Relaxed structures: Mo2ZnO4

A uniaxial stress strained Mo2ZnO4 along [110]. Positive strain is tensile. Indices refer to the conventional cell of the ordered crystal (Fd-3m). The atoms and the rest of the lattice relaxed, so that the only stress is the imposed one.

Mo2ZnO4 (Fd-3m), relaxed in r2SCAN (VASP):
{"group": "Fd-3m", "origin": 2, "cell": {"a": 8.536}, "sites": [["Mo", "16c", 0, 0, 0], ["O", "32e", 0.0022, 0.0022, 0.2478], ["Zn", "8b", 0.125, 0.125, 0.625]]}

Mo2ZnO4 (Fd-3m), relaxed in PBEsol (GPAW):
{"group": "Fd-3m", "origin": 2, "cell": {"a": 8.477}, "sites": [["Mo", "16c", 0, 0, 0], ["O", "32e", 0.0023, 0.0023, 0.2477], ["Zn", "8b", 0.125, 0.125, 0.625]]}

Mo2ZnO4 (Fd-3m), -1.5% uniaxial strain along [110], relaxed in r2SCAN (VASP):
{"group": "Imma", "cell": {"a": 5.945, "b": 6.075, "c": 8.591}, "sites": [["Mo", "4a", 0, 0, 0], ["Mo", "4d", 0.25, 0.25, 0.75], ["O", "8h", 0, 0.0026, 0.754], ["O", "8i", 0.2472, 0.25, 0.9961], ["Zn", "4e", 0, 0.25, 0.3721]]}

Mo2ZnO4 (Fd-3m), -1.5% uniaxial strain along [110], relaxed in PBEsol (GPAW):
{"group": "Imma", "cell": {"a": 5.904, "b": 6.027, "c": 8.535}, "sites": [["Mo", "4a", 0, 0, 0], ["Mo", "4d", 0.25, 0.25, 0.75], ["O", "8h", 0, 0.0027, 0.7541], ["O", "8i", 0.2474, 0.25, 0.9959], ["Zn", "4e", 0, 0.25, 0.3722]]}

Mo2ZnO4 (Fd-3m), -0.75% uniaxial strain along [110], relaxed in r2SCAN (VASP):
{"group": "Imma", "cell": {"a": 5.991, "b": 6.055, "c": 8.564}, "sites": [["Mo", "4a", 0, 0, 0], ["Mo", "4d", 0.25, 0.25, 0.75], ["O", "8h", 0, 0.0036, 0.7531], ["O", "8i", 0.2464, 0.25, 0.9969], ["Zn", "4e", 0, 0.25, 0.3735]]}

Mo2ZnO4 (Fd-3m), -0.75% uniaxial strain along [110], relaxed in PBEsol (GPAW):
{"group": "Imma", "cell": {"a": 5.949, "b": 6.011, "c": 8.506}, "sites": [["Mo", "4a", 0, 0, 0], ["Mo", "4d", 0.25, 0.25, 0.75], ["O", "8h", 0, 0.0036, 0.7532], ["O", "8i", 0.2464, 0.25, 0.9968], ["Zn", "4e", 0, 0.25, 0.3735]]}

Mo2ZnO4 (Fd-3m), +0.75% uniaxial strain along [110], relaxed in r2SCAN (VASP):
{"group": "Imma", "cell": {"a": 6.017, "b": 6.081, "c": 8.507}, "sites": [["Mo", "4a", 0, 0, 0], ["Mo", "4c", 0.25, 0.25, 0.25], ["O", "8h", 0, 0.0054, 0.2486], ["O", "8i", 0.2446, 0.25, 0.0013], ["Zn", "4e", 0, 0.25, 0.6266]]}

Mo2ZnO4 (Fd-3m), +0.75% uniaxial strain along [110], relaxed in PBEsol (GPAW):
{"group": "Imma", "cell": {"a": 5.976, "b": 6.039, "c": 8.447}, "sites": [["Mo", "4a", 0, 0, 0], ["Mo", "4d", 0.25, 0.25, 0.75], ["O", "8h", 0, 0.0055, 0.7514], ["O", "8i", 0.2445, 0.25, 0.9986], ["Zn", "4e", 0, 0.25, 0.3735]]}

Mo2ZnO4 (Fd-3m), +1.5% uniaxial strain along [110], relaxed in r2SCAN (VASP):
{"group": "Imma", "cell": {"a": 5.999, "b": 6.126, "c": 8.475}, "sites": [["Mo", "4a", 0, 0, 0], ["Mo", "4c", 0.25, 0.25, 0.25], ["O", "8h", 0, 0.0064, 0.2496], ["O", "8i", 0.2436, 0.25, 0.0003], ["Zn", "4e", 0, 0.25, 0.6282]]}

Mo2ZnO4 (Fd-3m), +1.5% uniaxial strain along [110], relaxed in PBEsol (GPAW):
{"group": "Imma", "cell": {"a": 5.96, "b": 6.084, "c": 8.413}, "sites": [["Mo", "4a", 0, 0, 0], ["Mo", "4c", 0.25, 0.25, 0.25], ["O", "8h", 0, 0.0066, 0.2496], ["O", "8i", 0.2434, 0.25, 0.0003], ["Zn", "4e", 0, 0.25, 0.628]]}

Mo2ZnO4 (Fd-3m), +1.5% uniaxial strain along [110], other dimensions held, relaxed in r2SCAN (VASP):
{"group": "Imma", "cell": {"a": 6.036, "b": 6.126, "c": 8.536}, "sites": [["Mo", "4a", 0, 0, 0], ["Mo", "4d", 0.25, 0.25, 0.75], ["O", "8h", 0, 0.006, 0.7513], ["O", "8i", 0.2438, 0.25, 0.9988], ["Zn", "4e", 0, 0.25, 0.3728]]}

Mo2ZnO4 (Fd-3m), +1.5% uniaxial strain along [110], other dimensions held, relaxed in PBEsol (GPAW):
{"group": "Imma", "cell": {"a": 5.994, "b": 6.084, "c": 8.477}, "sites": [["Mo", "4a", 0, 0, 0], ["Mo", "4d", 0.25, 0.25, 0.75], ["O", "8h", 0, 0.0062, 0.7514], ["O", "8i", 0.2438, 0.25, 0.9987], ["Zn", "4e", 0, 0.25, 0.3729]]}
